Crystal record: InGaSe2I2 (Cm)

This crystal was derived from AlSeI (C2/m) by replacing Al by Ga, then replacing 50% of the Ga by In in an ordered pattern.

Method
The geometry is from r2SCAN+D3(BJ) (our DFT code, 500 eV cutoff) under symmetry constraints. Values from the hybrid HSE06+D3(BJ) (our DFT code) and rVV10 (our DFT code) follow a separate relaxation.

Computing times, on virtual CPUs of a shared AMD EPYC server
Method | k-points | One run
r2SCAN+D3(BJ) (our DFT code) | 6×4×6 | 2.6 min on 1 CPU
r2SCAN+D3(BJ) (VASP) | 6×4×6 | not given
rVV10 (our DFT code) | 6×4×6 | 2 min on 1 CPU
r2SCAN (VASP) | 6×4×6 | not given
TASK (VASP) | 6×4×6 | not given
HISS (our DFT code) | 3×2×3 | 73 s on 1 CPU
HSE06+D3(BJ) (our DFT code) | 4×2×4 | 1.8 min on 1 CPU
One run is the wall time to compute the 6-atom cell from scratch, at fixed geometry with those k-points, plus any analysis of its bands, orbitals and charges, which differs between methods. Semilocal runs correct the energies, forces and stresses of HSE06+D3(BJ) (our DFT code) for a coarse k-mesh, and a single run's time leaves them out.

Spin-orbit coupling is left out of the properties listed below, though the crystal holds I. The formation energy's elemental references include the I2 molecule. HSE06+D3(BJ) (our DFT code): In tests on layered crystals, this functional made a layer's own lattice about 1% too small, and put the layers about 3% too close. The HSE06+D3(BJ) k-mesh is coarse, which can put its gap about 0.05 eV off.

Structure
The crystal is monoclinic (Cm). Its primitive cell in fractional coordinates:
a, b, c = 4.029, 7.319, 8.067 Å; α, β, γ = 118.19°, 104.46°, 90°
In 0.8317 0.7082 0.6634
Ga 0.1769 0.3033 0.3539
Se 0.6369 0.4478 0.2739
Se 0.3591 0.5141 0.7183
I 0.8886 0.1145 0.777
I 0.1068 0.9121 0.2136

In has 1 I at 2.66 and 3 Se at 2.62 to 2.69 Å; Ga has 1 I at 2.52 and 3 Se at 2.49 Å.

Properties
Property | r2SCAN+D3(BJ) | HSE06+D3(BJ) | rVV10
Band gap (eV) | 1.49 | 2.00 | 0.71
Formation energy (eV/atom) | −0.751 | −0.762 | −0.646
Volume per atom (Å³) | 33.51 | 31.23 | 33.51
Bulk modulus (GPa) | n/a | 19 | 18
Harmonic-mean electron mass (m_e) | 0.355 | 0.306 | 0.172
Harmonic-mean hole mass (m_e) | 0.59 | 0.49 | 0.38

In r2SCAN+D3(BJ) the gap is direct; the valence edge is mainly I p; the conduction edge is mainly Ga s and Se p.

Stability
At 0 K, r2SCAN+D3(BJ) finds no imaginary vibration at the zone centre.